Relaxed structures: HfSn2GeO8

In HfSn2GeO8, a fraction x of the Sn atoms was replaced by Zr. Every composition used one cell of 12 atoms with 2 of these sites, and the atoms and the lattice relaxed.

HfSn2GeO8 (P2/m), relaxed in PBE (CP2K):
{"group": "P2/m", "cell": {"a": 4.754, "b": 3.19, "c": 9.511, "beta": 90.53}, "sites": [["Ge", "1e", 0.5, 0.5, 0], ["Hf", "1h", 0.5, 0.5, 0.5], ["O", "2m", 0.309, 0, 0.5988], ["O", "2m", 0.3195, 0, 0.0899], ["O", "2n", 0.1905, 0.5, 0.3418], ["O", "2n", 0.211, 0.5, 0.8598], ["Sn", "2m", 0.0055, 0, 0.7604]]}

HfZrSnGeO8 (Pm), relaxed in PBE (CP2K):
{"group": "Pm", "cell": {"a": 4.769, "b": 3.196, "c": 9.539, "beta": 90.75}, "sites": [["Ge", "1b", 0.5024, 0.5, 0.9985], ["Hf", "1b", 0.5012, 0.5, 0.5017], ["O", "1a", 0.3075, 0, 0.6001], ["O", "1a", 0.3174, 0, 0.0889], ["O", "1a", 0.681, 0, 0.9073], ["O", "1a", 0.6909, 0, 0.404], ["O", "1b", 0.1907, 0.5, 0.3412], ["O", "1b", 0.2101, 0.5, 0.8603], ["O", "1b", 0.7843, 0.5, 0.14], ["O", "1b", 0.8107, 0.5, 0.6574], ["Sn", "1a", 0.0064, 0, 0.7602], ["Zr", "1a", 0.9975, 0, 0.2403]]}

HfZr2GeO8 (P2/m), relaxed in PBEsol (VASP):
{"group": "P2/m", "cell": {"a": 4.736, "b": 3.161, "c": 9.485, "beta": 91.01}, "sites": [["Ge", "1e", 0.5, 0.5, 0], ["Hf", "1h", 0.5, 0.5, 0.5], ["O", "2m", 0.3031, 0, 0.598], ["O", "2m", 0.3175, 0, 0.0906], ["O", "2n", 0.192, 0.5, 0.3404], ["O", "2n", 0.217, 0.5, 0.8616], ["Zr", "2m", 0.0033, 0, 0.761]]}

HfZr2GeO8 (P2/m), relaxed in PBE (CP2K):
{"group": "P2/m", "cell": {"a": 4.787, "b": 3.199, "c": 9.581, "beta": 91.03}, "sites": [["Ge", "1e", 0.5, 0.5, 0], ["Hf", "1h", 0.5, 0.5, 0.5], ["O", "2m", 0.3067, 0, 0.597], ["O", "2m", 0.3157, 0, 0.091], ["O", "2n", 0.1908, 0.5, 0.3416], ["O", "2n", 0.2157, 0.5, 0.8597], ["Zr", "2m", 0.0037, 0, 0.7595]]}
